Relaxed structures: YAl7N8

In YAl7N8, every Y atom was replaced by Ga or In. Each began in the structure of YAl7N8, and the atoms and the lattice relaxed within its symmetry.

GaAl7N8 (P4/mmm), relaxed in PBEsol (VASP):
{"group": "P4/mmm", "cell": {"a": 2.877, "c": 16.292}, "sites": [["Al", "1a", 0, 0, 0], ["Al", "2g", 0, 0, 0.2471], ["Al", "2h", 0.5, 0.5, 0.1236], ["Al", "2h", 0.5, 0.5, 0.3717], ["Ga", "1b", 0, 0, 0.5], ["N", "1c", 0.5, 0.5, 0], ["N", "1d", 0.5, 0.5, 0.5], ["N", "2g", 0, 0, 0.1236], ["N", "2g", 0, 0, 0.3707], ["N", "2h", 0.5, 0.5, 0.2474]]}

InAl7N8 (P4/mmm), unstable to distortion according to a learned potential, relaxed in PBEsol (VASP):
{"group": "P4/mmm", "cell": {"a": 2.941, "c": 16.566}, "sites": [["Al", "1a", 0, 0, 0], ["Al", "2g", 0, 0, 0.2393], ["Al", "2h", 0.5, 0.5, 0.1198], ["Al", "2h", 0.5, 0.5, 0.3598], ["In", "1b", 0, 0, 0.5], ["N", "1c", 0.5, 0.5, 0], ["N", "1d", 0.5, 0.5, 0.5], ["N", "2g", 0, 0, 0.1197], ["N", "2g", 0, 0, 0.3591], ["N", "2h", 0.5, 0.5, 0.2396]]}
